Relaxed structures from a DFT study of Zr on Ge's site in Ge (Fd-3m)

They can include metastable forms and reference structures, such as a clean host or a free molecule. Learned potentials proposed many of the starting structures, and made any amorphous part.

A periodic cell (Ge53Zr), relaxed in r2SCAN:
54
Lattice="8.5147 -8.5147 0 8.5147 0 8.5147 0 -8.5147 8.5147" pbc="T T T"
Zr 8.651 -8.406 1.372
Ge 7.821 -6.105 2.12
Ge 4.987 -3.555 2.124
Ge 2.434 -0.729 2.126
Ge 9.338 -10.648 3.505
Ge 6.41 -7.709 3.502
Ge 3.556 -4.982 3.529
Ge 7.879 -9.173 4.871
Ge 10.688 -6.366 4.916
Ge 7.811 -3.53 4.948
Ge 5.006 -0.728 4.948
Ge 4.911 -6.402 4.999
Ge 2.133 -3.632 5.002
Ge 12.076 -10.654 6.35
Ge 6.444 -10.604 6.284
Ge 9.274 -7.776 6.344
Ge 6.397 -4.972 6.351
Ge 9.227 -13.589 6.469
Ge 3.463 -7.819 6.464
Ge 7.863 -0.673 7.567
Ge 7.834 -12.023 7.734
Ge 5.024 -9.216 7.733
Ge 13.524 -6.37 7.736
Ge 10.685 -3.53 7.738
Ge 10.675 -9.215 7.753
Ge 7.834 -6.377 7.754
Ge 4.913 -3.621 7.766
Ge 1.8 -6.734 8.058
Ge 14.927 -10.641 9.063
Ge 11.962 -13.602 9.154
Ge 6.363 -13.397 9.151
Ge 3.66 -10.692 9.153
Ge 9.251 -10.626 9.186
Ge 6.422 -7.8 9.185
Ge 12.1 -7.775 9.158
Ge 9.275 -4.952 9.157
Ge 13.557 -9.183 10.541
Ge 7.867 -3.497 10.541
Ge 10.699 -12.037 10.574
Ge 7.838 -9.212 10.599
Ge 5.012 -6.354 10.574
Ge 10.672 -6.379 10.584
Ge 14.955 -13.427 11.977
Ge 6.422 -10.63 12.025
Ge 12.139 -10.607 11.977
Ge 9.258 -7.792 12.019
Ge 12.191 -16.278 12.083
Ge 9.294 -13.376 12.086
Ge 13.531 -12.035 13.401
Ge 10.704 -9.214 13.402
Ge 7.837 -6.347 13.4
Ge 14.91 -16.288 14.791
Ge 12.116 -13.452 14.84
Ge 9.28 -10.658 14.795
